Computed properties of TiAlNb2N4O2 (P1)

TiAlNb2N4O2 was derived from AlNbN2O (Cm; itself made from Si2N2O by substitution) by replacing 50% of the Al by Ti in an ordered pattern.

Method
We optimised the atoms and lattice with plane-wave PBE in Quantum ESPRESSO. For comparison we relaxed it with the machine-learned potential SevenNet-l3i5.

Computing times, on virtual CPUs of a shared server
Method | k-points | One run
PBE (Quantum ESPRESSO) | 6×6×6 | 2.7 min on 8 CPUs
r2SCAN (VASP) | 6×6×6 | not given
SevenNet-l3i5 | n/a | under 1 s on 1 CPU
One run is the wall time to compute the 10-atom cell from scratch, at fixed geometry with those k-points, plus any analysis of its bands, orbitals and charges, which differs between methods.

The density of states is a broadened average over interpolated bands, and can be 20% or more from the value at the Fermi level itself.

Structure
The crystal is triclinic (P1). Its primitive cell in POSCAR format:
TiAlNb2N4O2
1.0
2.7751 -5.1669 0.2817
2.7751 5.1632 0.1836
0.4056 -0.0506 5.5742
N O Ti Al Nb
4 2 1 1 2
Direct
0.7107 0.2345 0.5738
0.3333 0.8999 0.0947
0.8947 0.3235 0.0891
0.223 0.7023 0.5771
0.7538 0.75 0.2898
0.1491 0.1569 0.7197
0.3439 0.0121 0.7621
0.0057 0.3479 0.7616
0.608 0.9704 0.3129
0.9777 0.6025 0.3044

Properties
Property | PBE | SevenNet-l3i5
Formation energy (eV/atom) | −1.544 | −1.521
Volume per atom (Å³) | 15.88 | 16.02
Bulk modulus (GPa) | n/a | 92
Density of states within 0.4 eV of E_F (states/eV per atom) | 0.26 | n/a

It has no band gap in PBE, and the states at the Fermi level are mainly Nb d and Ti d.

Stability
At 0 K, SevenNet-l3i5 finds no imaginary vibration in a supercell of 80 atoms.